Relaxed structures: CrCo2Al

Biaxial strain was applied to CrCo2Al in the (111) plane. Positive strain is tensile. The atoms and the rest of the lattice relaxed, so that the only stress is the imposed one.

CrCo2Al (Fm-3m), +0.5% biaxial strain in the (111) plane, spin-polarized, relaxed in PBEsol (VASP):
{"group": "R-3m", "cell": {"a": 4.005, "c": 9.736}, "sites": [["Al", "3a", 0, 0, 0], ["Co", "6c", 0, 0, 0.2502], ["Cr", "3b", 0, 0, 0.5]]}

CrCo2Al (Fm-3m), +1% biaxial strain in the (111) plane, spin-polarized, relaxed in PBEsol (VASP):
{"group": "R-3m", "cell": {"a": 4.025, "c": 9.711}, "sites": [["Al", "3a", 0, 0, 0], ["Co", "6c", 0, 0, 0.2503], ["Cr", "3b", 0, 0, 0.5]]}

CrCo2Al (Fm-3m), +1.5% biaxial strain in the (111) plane, spin-polarized, relaxed in PBEsol (VASP):
{"group": "R-3m", "cell": {"a": 4.045, "c": 9.686}, "sites": [["Al", "3a", 0, 0, 0], ["Co", "6c", 0, 0, 0.2505], ["Cr", "3b", 0, 0, 0.5]]}

CrCo2Al (Fm-3m), +1.5% biaxial strain in the (111) plane, other dimensions held, spin-polarized, relaxed in PBEsol (VASP):
{"group": "R-3m", "cell": {"a": 4.045, "c": 9.762}, "sites": [["Al", "3a", 0, 0, 0], ["Co", "6c", 0, 0, 0.2503], ["Cr", "3b", 0, 0, 0.5]]}
